Relaxed structures: NiWO4

Films of NiWO4 with (001) faces were cut to different thicknesses. Each has the bulk's composition, and bare surfaces. Indices refer to the conventional cell of the ordered crystal (P21/c). On the tetragonal axes of the simpler crystal in which Ni and W aren't told apart, (001) is of the type {101}. The in-plane lattice was held at the bulk's, and all atoms relaxed.

The (001) surface of NiWO4 (P21/c), 5.0 Å film, spin-polarized, relaxed in r2SCAN (VASP):
12
Lattice="5.5136 0 0 0 4.6788 0 0 0 17.1519" pbc="T T F"
O 1.61 0.972 6.49
O 4.47 1.521 6.627
Ni 3.091 0.183 7.408
W 0.496 2.014 7.407
O 1.781 3.357 7.831
O 4.64 3.65 8.074
O 0.432 1.311 9.078
O 3.291 1.017 9.321
Ni 1.981 2.522 9.744
W 4.577 4.353 9.745
O 0.602 3.861 10.525
O 3.463 3.311 10.662

The (001) surface of NiWO4 (P21/c), 5.0 Å film, spin-polarized, relaxed in PBEsol (VASP):
12
Lattice="5.4687 0 0 0 4.6637 0 0 0 17.1519" pbc="T T F"
O 1.615 0.965 6.525
O 4.43 1.483 6.658
Ni 3.071 0.193 7.448
W 0.492 2.017 7.434
O 1.8 3.364 7.848
O 4.618 3.638 8.045
O 0.413 1.306 9.107
O 3.231 1.032 9.304
Ni 1.96 2.525 9.704
W 4.539 4.349 9.718
O 0.601 3.815 10.494
O 3.416 3.297 10.627

The (001) surface of NiWO4 (P21/c), 7.5 Å film, spin-polarized, relaxed in r2SCAN (VASP):
18
Lattice="5.5136 0 0 0 4.6788 0 0 0 19.6481" pbc="T T F"
O 1.534 1.019 6.479
O 4.422 1.696 6.565
Ni 3.087 0.196 7.329
W 0.458 2.136 7.349
O 1.791 3.396 7.73
O 4.698 3.79 8.156
O 0.414 1.356 9.032
O 3.209 0.968 9.182
W 4.697 0 9.824
Ni 1.941 2.339 9.824
O 0.672 3.71 10.466
O 3.467 3.323 10.616
O 4.697 0.889 11.492
O 2.09 1.283 11.918
W 3.423 2.543 12.299
Ni 0.794 4.483 12.319
O 4.973 2.983 13.083
O 2.347 3.66 13.169

The (001) surface of NiWO4 (P21/c), 7.5 Å film, spin-polarized, relaxed in PBEsol (VASP):
18
Lattice="5.4687 0 0 0 4.6637 0 0 0 19.6481" pbc="T T F"
O 1.54 1.031 6.515
O 4.377 1.648 6.626
Ni 3.064 0.227 7.367
W 0.458 2.16 7.384
O 1.818 3.419 7.745
O 4.681 3.785 8.144
O 0.41 1.364 9.058
O 3.164 0.975 9.193
W 4.659 0 9.824
Ni 1.925 2.332 9.824
O 0.685 3.689 10.456
O 3.439 3.299 10.59
O 4.638 0.879 11.504
O 2.032 1.244 11.903
W 3.392 2.504 12.264
Ni 0.786 4.436 12.281
O 4.941 3.016 13.022
O 2.31 3.632 13.133

The (001) surface of NiWO4 (P21/c), 10.0 Å film, spin-polarized, relaxed in r2SCAN (VASP):
24
Lattice="5.5136 0 0 0 4.6788 0 0 0 22.1442" pbc="T T F"
O 1.556 0.956 6.411
O 4.432 1.612 6.56
Ni 3.068 0.176 7.308
W 0.485 2.037 7.329
O 1.761 3.351 7.71
O 4.658 3.712 8.092
O 0.398 1.297 9.003
O 3.22 0.97 9.18
W 4.594 4.484 9.737
Ni 1.92 2.357 9.837
O 0.642 3.797 10.471
O 3.476 3.324 10.669
O 4.727 0.985 11.476
O 2.048 1.458 11.674
Ni 0.771 0.017 12.307
W 3.61 2.145 12.408
O 4.984 3.31 12.965
O 2.293 3.636 13.142
O 3.546 1.373 14.052
O 0.929 1.011 14.434
Ni 5.136 2.515 14.836
W 2.205 4.376 14.815
O 3.772 3.952 15.584
O 1.134 3.295 15.733

The (001) surface of NiWO4 (P21/c), 10.0 Å film, spin-polarized, relaxed in PBEsol (VASP):
24
Lattice="5.4687 0 0 0 4.6637 0 0 0 22.1442" pbc="T T F"
O 1.58 0.952 6.483
O 4.41 1.571 6.626
Ni 3.069 0.186 7.38
W 0.501 2.054 7.385
O 1.814 3.354 7.777
O 4.669 3.702 8.089
O 0.397 1.299 9.053
O 3.18 0.977 9.209
W 4.572 4.476 9.749
Ni 1.909 2.354 9.832
O 0.662 3.771 10.485
O 3.455 3.287 10.66
O 4.682 0.955 11.484
O 2.007 1.439 11.659
Ni 0.759 0.022 12.312
W 3.565 2.144 12.395
O 4.957 3.309 12.935
O 2.271 3.631 13.092
O 3.468 1.371 14.055
O 0.855 1.022 14.368
Ni 5.068 2.518 14.765
W 2.167 4.386 14.759
O 3.727 3.903 15.518
O 1.089 3.284 15.662
